Orthorhombic Mn3Fe2Co from first principles

The starting structure is that of Fe (Im-3m), with 1/2 of the Fe replaced by Mn and 1/6 of the Fe replaced by Co in one ordered arrangement.

PBEsol: plane-wave DFT, gave the structure
HSE06: hybrid DFT, at the PBEsol geometry
MACE-MPA-0: machine-learned potential, relaxed for itself
r2SCAN: meta-GGA DFT, relaxed for itself

Computing times, on virtual CPUs of a shared AMD EPYC server
Method | k-points | One run
PBEsol | 16×16×3 | 96 s on 2 CPUs
r2SCAN | 16×16×3 | 3 min on 2 CPUs
HSE06 | 15×15×3 | 5.7 min on 12 CPUs
HSE12 | 15×15×3 | 5.9 min on 12 CPUs
MACE-MPA-0 | n/a | under 1 s on 1 CPU
PBEsol+DMFT (w2dynamics) | 16×16×4 | not given
One run is the wall time to compute the 6-atom cell from scratch, at fixed geometry with those k-points, plus any analysis of its bands, orbitals and charges, which differs between methods. DMFT's k-points and times are for primitive cells, which can have fewer atoms, and one run covers its bands and all the iterations of its loop.

The formation energy's elemental references include antiferromagnetic fcc Mn. HSE06 tends to make a metal's bands too wide and its moments too large, so a GGA is often nearer to measurement. The density of states is a broadened average over interpolated bands, and can be 20% or more from the value at the Fermi level itself. Bulk Mn3Fe2Co was computed with parallel spins. At its relaxed geometry under PBEsol, the lower of two antiparallel starts ends within 15 meV per magnetic atom, so the true order is left open. A review of the runs doubts the spin moment per atom, density of states and formation energy from HSE06 and HSE12, as the run may have ended in a false, metastable or unconverged electronic or spin state.

Formation energy (eV/atom): PBEsol gives 0.098, MACE-MPA-0 gives 0.059
Spin moment per atom (μB): PBEsol gives 1.43, HSE06 gives 2.36, r2SCAN gives 3.05
Volume per atom (Å³): PBEsol gives 10.67, MACE-MPA-0 gives 10.99
Bulk modulus (GPa): MACE-MPA-0 gives 108
Density of states at E_F (states/eV per atom): PBEsol gives 1.59, HSE06 gives 0.43, r2SCAN gives 0.75

It has no band gap in PBEsol, and the states at the Fermi level are mainly Mn d. It has none in HSE06 or HSE12 either. The force field MEAM disagrees on the bulk modulus, giving 161 GPa. Dynamical mean-field theory (PBEsol+DMFT in w2dynamics; U = 7.3 eV and J = 0.88 eV on Co d; U = 6.6 eV and J = 0.82 eV on Fe d; U = 6 eV and J = 0.76 eV on Mn d) describes the paramagnet at 600 K. Such results depend on U and J. The paramagnet is a bad metal, in which d electrons of Fe scatter too strongly to form quasiparticles, so it has no mass enhancement. It has unscreened d moments of up to 1.7 μB.

At 0 K, r2SCAN finds it unstable, with imaginary vibration at the zone centre (down to 30i cm⁻¹). In PBEsol it is unstable against its elements.

The crystal is orthorhombic (Cmm2). Its primitive cell in extended XYZ format, in Å:
6
Lattice="1.3632 -1.9687 0 1.3632 1.9687 0 0 0 11.9249" pbc="T T T"
Mn 0 0 11.896
Mn 0 0 3.977
Mn 1.363 0 9.96
Fe 1.363 0 5.959
Fe 0 0 7.96
Co 1.363 0 1.985